Crystal record: AuGa2Sb3As6 (P3m1)

This crystal was modelled from InGa2Al3As6 (P3m1; itself made from AlAs by substitution) by replacing Al by Sb, then replacing In by Au.

Method
We optimised the atoms and lattice with plane-wave r2SCAN+D3(BJ) in VASP, keeping the symmetry. We then ran the hybrid HSE06+D3(BJ) (VASP) on the result. For comparison we relaxed it with rev-vdW-DF2 (VASP).

Computing times, on virtual CPUs of a shared Intel Xeon server
Method | k-points | One run
r2SCAN+D3(BJ) (VASP) | 9×9×2 | not given
r2SCAN+D3(BJ) (GPAW) | 9×9×2 | 4.3 min on 8 CPUs
rev-vdW-DF2 (VASP) | 9×9×2 | not given
r2SCAN+D4 (VASP) | 9×9×2 | not given
r2SCAN-L (VASP) | 9×9×2 | not given
HSE06+D3(BJ) (VASP) | 8×8×2 | not given
One run is the wall time to compute the 12-atom cell from scratch, at fixed geometry with those k-points, plus any analysis of its bands, orbitals and charges, which differs between methods. HSE06+D3(BJ) (VASP) takes its exact exchange from every second k-point along each axis.

A machine-learned potential finds that this structure, once disturbed, distorts and gains at least 75 meV per atom. HSE06+D3(BJ) tends to make a metal's bands too wide and its moments too large, so a GGA is often nearer to measurement. The density of states is a broadened average over interpolated bands, and can be 20% or more from the value at the Fermi level itself.

Properties
Formation energy (eV/atom): r2SCAN+D3(BJ) gives 0.034, rev-vdW-DF2 gives 0.077
Volume per atom (Å³): r2SCAN+D3(BJ) gives 27.85, rev-vdW-DF2 gives 28.37
Density of states within 0.4 eV of E_F (states/eV per atom): r2SCAN+D3(BJ) gives 0.32, HSE06+D3(BJ) gives 0.25, rev-vdW-DF2 gives 0.36

It has no band gap in r2SCAN+D3(BJ). It has none in HSE06+D3(BJ) either.

Stability
In r2SCAN+D3(BJ) it is unstable against its elements.

Structure
The crystal is trigonal (P3m1). Its primitive cell in POSCAR format:
AuGa2Sb3As6
1.0
3.9151 0 0
-1.9576 3.3906 0
0 0 25.1791
Sb Ga As Au
3 2 6 1
Direct
0.3333 0.6667 0.2961
0.6667 0.3333 0.5051
0.3333 0.6667 0.7103
0.6667 0.3333 0.1368
0.6667 0.3333 0.864
0.3333 0.6667 0.1055
0.6667 0.3333 0.2387
0.3333 0.6667 0.4468
0.6667 0.3333 0.6515
0.3333 0.6667 0.8305
0.6667 0.3333 0.9617
0.3333 0.6667 0.005